Relaxed structures: Mg2PtSi

The outermost plane of Mg on both faces of a (10-10) film of Mg2PtSi was replaced by Ag, Cd or In. The film has 16 atoms in its cell. They relaxed, at the in-plane lattice that an earlier step gave it.

A (10-10) film of Mg2PtSi, about 7 Å thick (on the ordered crystal's own axes), relaxed in PBEsol (VASP):
16
Lattice="4.272 0 0 0 8.474 0 0 0 19.1656" pbc="T T F"
Mg 0 4.771 6.594
Mg 0 7.94 6.594
Pt 0 2.118 6.851
Si 2.136 6.355 7.573
Si 2.136 2.118 7.696
Pt 0 6.355 9.004
Mg 0 0.735 9.132
Mg 0 3.502 9.132
Mg 2.136 4.972 10.034
Mg 2.136 7.739 10.034
Pt 2.136 2.118 10.162
Si 0 6.355 11.469
Si 0 2.118 11.592
Pt 2.136 6.355 12.315
Mg 2.136 0.534 12.572
Mg 2.136 3.703 12.572

A (10-10) film of Mg2PtSi, about 7 Å thick (on the ordered crystal's own axes), with Ag for the outermost Mg, relaxed in PBEsol (VASP):
16
Lattice="4.272 0 0 0 8.474 0 0 0 18.9783" pbc="T T F"
Pt 0 2.118 6.603
Ag 0 4.94 6.58
Ag 0 7.771 6.58
Si 2.136 2.118 7.505
Si 2.136 6.355 7.668
Mg 0 0.672 8.825
Mg 0 3.565 8.825
Pt 0 6.355 9.067
Pt 2.136 2.118 9.911
Mg 2.136 4.909 10.153
Mg 2.136 7.802 10.153
Si 0 2.118 11.31
Si 0 6.355 11.473
Ag 2.136 0.703 12.398
Ag 2.136 3.534 12.398
Pt 2.136 6.355 12.375

A (10-10) film of Mg2PtSi, about 7 Å thick (on the ordered crystal's own axes), with Cd for the outermost Mg, relaxed in PBEsol (VASP):
16
Lattice="4.272 0 0 0 8.474 0 0 0 18.9783" pbc="T T F"
Cd 0 4.948 5.912
Cd 0 7.763 5.912
Pt 0 2.118 6.37
Si 2.136 2.118 7.295
Si 2.136 6.355 8.113
Mg 0 0.519 8.542
Mg 0 3.718 8.542
Pt 0 6.355 9.314
Pt 2.136 2.118 9.664
Mg 2.136 4.756 10.437
Mg 2.136 7.955 10.437
Si 0 2.118 10.866
Si 0 6.355 11.684
Pt 2.136 6.355 12.609
Cd 2.136 0.711 13.066
Cd 2.136 3.526 13.066

A (10-10) film of Mg2PtSi, about 7 Å thick (on the ordered crystal's own axes), with In for the outermost Mg, relaxed in PBEsol (VASP):
16
Lattice="4.272 0 0 0 8.474 0 0 0 18.9783" pbc="T T F"
In 0 4.868 6.023
In 0 7.842 6.023
Pt 0 2.118 6.584
Si 2.136 2.118 7.543
Si 2.136 6.355 7.805
Mg 0 0.624 8.769
Mg 0 3.613 8.769
Pt 0 6.355 9.052
Pt 2.136 2.118 9.926
Mg 2.136 4.861 10.209
Mg 2.136 7.85 10.209
Si 0 2.118 11.174
Si 0 6.355 11.435
Pt 2.136 6.355 12.395
In 2.136 0.632 12.955
In 2.136 3.605 12.955
